Relaxed structures: In2SeS

In In2SeS, every In atom was replaced by Al or Ga. Each began in the structure of In2SeS, and the atoms and the lattice relaxed within its symmetry.

In2SeS (P2/m), relaxed in AM05 (VASP):
{"group": "P2/m", "cell": {"a": 4.621, "b": 4.039, "c": 10.843, "beta": 91.07}, "sites": [["In", "2m", 0.1058, 0, 0.879], ["In", "2n", 0.3699, 0.5, 0.3832], ["S", "2m", 0.0334, 0, 0.3478], ["Se", "2n", 0.481, 0.5, 0.8495]]}

Al2SeS (P2/m), relaxed in AM05 (VASP):
{"group": "P2/m", "cell": {"a": 5.776, "b": 3.712, "c": 9.363, "beta": 91.5}, "sites": [["Al", "2m", 0.0675, 0, 0.8685], ["Al", "2n", 0.4174, 0.5, 0.3707], ["S", "2m", 0.1844, 0, 0.329], ["Se", "2n", 0.3279, 0.5, 0.8341]]}

Al2SeS (P2/m), relaxed in r2SCAN (VASP):
{"group": "P2/m", "cell": {"a": 5.743, "b": 3.722, "c": 9.334, "beta": 91.49}, "sites": [["Al", "2m", 0.0709, 0, 0.869], ["Al", "2n", 0.4137, 0.5, 0.3716], ["S", "2m", 0.1827, 0, 0.3287], ["Se", "2n", 0.3284, 0.5, 0.8322]]}
